Relaxed structures: Ga2O3

The amount of Au in Ga2O3 was varied, by putting it in place of one Ga atom in cells of 40 and 10 atoms. In each cell the atoms and the lattice relaxed.

Au substituting for Ga in Ga2O3 (R-3c), 6.25% Au, spin-polarized, relaxed in HSE06:
{"group": "R3", "cell": {"a": 10.035, "c": 13.533}, "sites": [["Au", "3a", 0, 0, 0.3549], ["Ga", "3a", 0, 0, 0.1416], ["Ga", "3a", 0, 0, 0.644], ["Ga", "3a", 0, 0, 0.8541], ["Ga", "9b", 0.001, 0.4997, 0.3561], ["Ga", "9b", 0.0054, 0.5033, 0.6458], ["Ga", "9b", 0.1654, 0.3354, 0.1899], ["Ga", "9b", 0.167, 0.8295, 0.4794], ["O", "9b", 0.0009, 0.1509, 0.7501], ["O", "9b", 0.0131, 0.1784, 0.0825], ["O", "9b", 0.0149, 0.6804, 0.0814], ["O", "9b", 0.0153, 0.3352, 0.5858], ["O", "9b", 0.0156, 0.8343, 0.5827], ["O", "9b", 0.1518, 0.4689, 0.0879], ["O", "9b", 0.1614, 0.1572, 0.2443], ["O", "9b", 0.1685, 0.6829, 0.5826]]}

Au substituting for Ga in Ga2O3 (R-3c), 6.25% Au, spin-polarized, relaxed in PBEsol:
{"group": "R3", "cell": {"a": 10.075, "c": 13.538}, "sites": [["Au", "3a", 0, 0, 0.3559], ["Ga", "3a", 0, 0, 0.142], ["Ga", "3a", 0, 0, 0.6437], ["Ga", "3a", 0, 0, 0.8546], ["Ga", "9b", 0.0009, 0.4997, 0.3564], ["Ga", "9b", 0.0053, 0.5031, 0.6454], ["Ga", "9b", 0.1655, 0.3353, 0.1903], ["Ga", "9b", 0.1671, 0.8295, 0.4792], ["O", "9b", 0.001, 0.1505, 0.75], ["O", "9b", 0.0135, 0.1788, 0.0826], ["O", "9b", 0.0152, 0.6807, 0.0815], ["O", "9b", 0.0159, 0.3351, 0.5857], ["O", "9b", 0.0161, 0.8344, 0.5826], ["O", "9b", 0.1511, 0.4678, 0.0875], ["O", "9b", 0.1615, 0.1569, 0.2438], ["O", "9b", 0.1685, 0.6833, 0.5828]]}

Au substituting for Ga in Ga2O3 (R-3c), 6.25% Au, spin-polarized, relaxed in r2SCAN:
{"group": "R3", "cell": {"a": 10.046, "c": 13.534}, "sites": [["Au", "3a", 0, 0, 0.3561], ["Ga", "3a", 0, 0, 0.1421], ["Ga", "3a", 0, 0, 0.6439], ["Ga", "3a", 0, 0, 0.8542], ["Ga", "9b", 0.0009, 0.4996, 0.3562], ["Ga", "9b", 0.0054, 0.5033, 0.6457], ["Ga", "9b", 0.1652, 0.3352, 0.1901], ["Ga", "9b", 0.1671, 0.8292, 0.4795], ["O", "9b", 0.0011, 0.1509, 0.75], ["O", "9b", 0.013, 0.1781, 0.0825], ["O", "9b", 0.0149, 0.6802, 0.0813], ["O", "9b", 0.0155, 0.3353, 0.5859], ["O", "9b", 0.0157, 0.8345, 0.5825], ["O", "9b", 0.1504, 0.4674, 0.0878], ["O", "9b", 0.1621, 0.1575, 0.2439], ["O", "9b", 0.1685, 0.6829, 0.5826]]}

Au substituting for Ga in Ga2O3 (R-3c), 6.25% Au, spin-polarized, relaxed in r2SCAN+D3(BJ)-ATM:
{"group": "R3", "cell": {"a": 10.031, "c": 13.506}, "sites": [["Au", "3a", 0, 0, 0.3562], ["Ga", "3a", 0, 0, 0.1423], ["Ga", "3a", 0, 0, 0.6439], ["Ga", "3a", 0, 0, 0.8543], ["Ga", "9b", 0.0008, 0.4996, 0.3562], ["Ga", "9b", 0.0054, 0.5033, 0.6457], ["Ga", "9b", 0.1652, 0.3352, 0.1901], ["Ga", "9b", 0.1671, 0.8293, 0.4795], ["O", "9b", 0.0011, 0.1509, 0.75], ["O", "9b", 0.013, 0.1781, 0.0825], ["O", "9b", 0.0149, 0.6802, 0.0813], ["O", "9b", 0.0155, 0.3352, 0.5858], ["O", "9b", 0.0157, 0.8345, 0.5824], ["O", "9b", 0.1503, 0.4674, 0.0877], ["O", "9b", 0.1621, 0.1574, 0.2438], ["O", "9b", 0.1685, 0.6829, 0.5826]]}

Au substituting for Ga in Ga2O3 (R-3c), 25% Au, spin-polarized, relaxed in HSE06:
10
Lattice="-2.5636 -4.4381 0.0008 -5.1268 -0.0002 -0.0006 2.5628 -1.4781 -4.5758" pbc="T T T"
Ga -0.001 -2.958 -4.289
O -0.936 -4.399 -3.38
O -3.41 -3.048 -3.383
O -0.781 -1.427 -3.381
Ga -2.564 -1.479 -2.574
Ga -2.564 -4.438 -2.012
O -4.264 -4.711 -1.181
O -1.952 -2.829 -1.181
O -4.04 -1.334 -1.182
Au -5.127 -2.959 -0.314

Au substituting for Ga in Ga2O3 (R-3c), 25% Au, spin-polarized, relaxed in PBEsol:
10
Lattice="-2.5747 -4.4568 0.001 -5.1492 -0.0001 -0.0009 2.5737 -1.484 -4.5748" pbc="T T T"
Ga -0.001 -2.971 -4.283
O -0.942 -4.415 -3.372
O -3.427 -3.063 -3.375
O -0.781 -1.433 -3.374
Ga -2.575 -1.485 -2.581
Ga -2.575 -4.457 -2.021
O -4.281 -4.739 -1.179
O -1.968 -2.838 -1.178
O -4.051 -1.335 -1.18
Au -5.149 -2.971 -0.331

Au substituting for Ga in Ga2O3 (R-3c), 25% Au, spin-polarized, relaxed in r2SCAN:
10
Lattice="-2.5694 -4.4493 0.0004 -5.1385 -0.0001 -0.0002 2.569 -1.4825 -4.5761" pbc="T T T"
Ga 0 -2.966 -4.285
O -0.933 -4.407 -3.372
O -3.424 -3.053 -3.374
O -0.782 -1.437 -3.373
Ga -2.569 -1.483 -2.577
Ga -2.569 -4.449 -2.025
O -4.263 -4.737 -1.179
O -1.973 -2.838 -1.179
O -4.042 -1.322 -1.18
Au -5.139 -2.966 -0.335

Au substituting for Ga in Ga2O3 (R-3c), 25% Au, spin-polarized, relaxed in r2SCAN+D3(BJ)-ATM:
10
Lattice="-2.566 -4.4414 0.0013 -5.1314 -0.0004 -0.0007 2.5649 -1.4785 -4.5647" pbc="T T T"
Ga -0.001 -2.96 -4.274
O -0.932 -4.398 -3.362
O -3.42 -3.048 -3.366
O -0.781 -1.434 -3.364
Ga -2.566 -1.48 -2.571
Ga -2.566 -4.441 -2.021
O -4.257 -4.728 -1.175
O -1.972 -2.833 -1.175
O -4.036 -1.319 -1.176
Au -5.132 -2.961 -0.336
